Relaxed structures: TiSiC2

One point defect at a time was put into TiSiC2: C vacancy (next to 3 Si and 1 Ti); Ti vacancy; C interstitial. The perfect cell has 32 atoms. Its lattice was held, and the atoms relaxed.

A neutral C vacancy (next to 3 Si and 1 Ti) in TiSiC2 (P63mc), 32-atom cell, spin-polarized, relaxed in PBE (Quantum ESPRESSO):
{"group": "P3m1", "cell": {"a": 6.474, "c": 10.41}, "sites": [["C", "1a", 0, 0, 0.2566], ["C", "1b", "1/3", "2/3", 0.9928], ["C", "1c", "2/3", "1/3", 0.7567], ["C", "3d", 0.0019, 0.501, 0.2619], ["C", "3d", 0.1724, 0.3449, 0.7541], ["C", "3d", 0.3299, 0.165, 0.4912], ["C", "3d", 0.3326, 0.1663, 0.9885], ["Si", "1a", 0, 0, 0.4376], ["Si", "1c", "2/3", "1/3", 0.9369], ["Si", "3d", 0.1684, 0.3368, 0.9356], ["Si", "3d", 0.5051, 0.0102, 0.4418], ["Ti", "1b", "1/3", "2/3", 0.1945], ["Ti", "1b", "1/3", "2/3", 0.6651], ["Ti", "3d", 0.3329, 0.1664, 0.6941], ["Ti", "3d", 0.3335, 0.1668, 0.1924]]}

A neutral Ti vacancy in TiSiC2 (P63mc), 32-atom cell, relaxed in PBE (Quantum ESPRESSO):
{"group": "P3m1", "cell": {"a": 6.474, "c": 10.41}, "sites": [["C", "1a", 0, 0, 0.4715], ["C", "1a", 0, 0, 0.9907], ["C", "1b", "1/3", "2/3", 0.7594], ["C", "1c", "2/3", "1/3", 0.2578], ["C", "3d", 0.0002, 0.5001, 0.4875], ["C", "3d", 0.1668, 0.3335, 0.2562], ["C", "3d", 0.3425, 0.1712, 0.7599], ["C", "3d", 0.5001, 0.0001, 0.9907], ["Si", "1b", "1/3", "2/3", 0.9394], ["Si", "1c", "2/3", "1/3", 0.4378], ["Si", "3d", 0.1677, 0.3354, 0.4377], ["Si", "3d", 0.3297, 0.1649, 0.939], ["Ti", "1a", 0, 0, 0.1939], ["Ti", "3d", 0.0016, 0.5008, 0.6909], ["Ti", "3d", 0.5007, 0.0015, 0.1931]]}

A neutral C interstitial in TiSiC2 (P63mc), 32-atom cell, relaxed in PBE (Quantum ESPRESSO):
33
Lattice="6.4739 0 0 -3.237 5.6066 0 0 0 10.4102" pbc="T T T"
Ti 0.346 5.416 1.7
Ti 0.062 0.136 2.026
Ti 1.54 2.694 2.026
Ti 4.667 2.921 2.111
C 2.013 0.715 2.491
C 3.148 1.59 2.749
C -0.239 2.016 2.72
C 1.816 4.567 2.704
C -1.414 4.902 2.749
Si 0.002 1.876 4.592
Si 1.687 4.641 4.579
Si 3.286 1.81 4.664
Si -1.536 4.672 4.664
C 0.06 0.001 5.095
C -1.609 2.806 5.129
C 1.655 2.764 5.095
C 0.089 5.564 5.213
Ti -0.014 0.024 7.209
Ti 1.599 2.817 7.209
Ti 4.818 2.834 7.225
Ti 3.229 0.013 7.352
C 1.575 0.968 7.882
C 4.872 0.986 7.876
C -0.029 3.711 7.876
C 3.197 3.77 7.903
Si 4.844 1.008 9.739
Si -0.062 3.724 9.739
Si 1.566 0.973 9.769
Si 3.179 3.78 9.785
C 3.211 0.024 10.099
C 6.423 0.043 10.317
C 1.563 2.839 10.317
C 4.789 2.85 10.347
